Relaxed structures: Cs4ClBr3

Biaxial strain was applied to Cs4ClBr3 in the (001) plane. Positive strain is tensile. The atoms and the rest of the lattice relaxed, so that the only stress is the imposed one.

Cs4ClBr3 (Cmmm), -0.5% biaxial strain in the (001) plane, relaxed in PBE (Quantum ESPRESSO):
{"group": "Cmmm", "cell": {"a": 8.643, "b": 17.281, "c": 4.349}, "sites": [["Br", "2c", 0, 0.5, 0.5], ["Br", "4j", 0, 0.2507, 0.5], ["Cl", "2d", 0, 0, 0.5], ["Cs", "8p", 0.2447, 0.1229, 0]]}

Cs4ClBr3 (Cmmm), -1% biaxial strain in the (001) plane, relaxed in PBE (Quantum ESPRESSO):
{"group": "Cmmm", "cell": {"a": 8.6, "b": 17.194, "c": 4.357}, "sites": [["Br", "2c", 0, 0.5, 0.5], ["Br", "4j", 0, 0.2508, 0.5], ["Cl", "2d", 0, 0, 0.5], ["Cs", "8p", 0.2447, 0.1229, 0]]}

Cs4ClBr3 (Cmmm), -1.5% biaxial strain in the (001) plane, relaxed in PBE (Quantum ESPRESSO):
{"group": "Cmmm", "cell": {"a": 8.557, "b": 17.107, "c": 4.367}, "sites": [["Br", "2c", 0, 0.5, 0.5], ["Br", "4j", 0, 0.2508, 0.5], ["Cl", "2d", 0, 0, 0.5], ["Cs", "8p", 0.2447, 0.1229, 0]]}

Cs4ClBr3 (Cmmm), -1.5% biaxial strain in the (001) plane, other dimensions held, relaxed in PBE (Quantum ESPRESSO):
{"group": "Cmmm", "cell": {"a": 8.557, "b": 17.107, "c": 4.341}, "sites": [["Br", "2c", 0, 0.5, 0.5], ["Br", "4j", 0, 0.2509, 0.5], ["Cl", "2d", 0, 0, 0.5], ["Cs", "8p", 0.2446, 0.1229, 0]]}
